Relaxed structures: NiFe

In NiFe, every Fe atom was replaced by Mn, Cu or Ru. Each began in the structure of NiFe, and the atoms and the lattice relaxed within its symmetry.

NiRu (R-3m), held on the lattice of NiFe, spin-polarized, relaxed in PBEsol:
{"group": "R-3m", "cell": {"a": 2.474, "c": 12.202}, "sites": [["Ni", "3a", 0, 0, 0], ["Ru", "3b", 0, 0, 0.5]]}
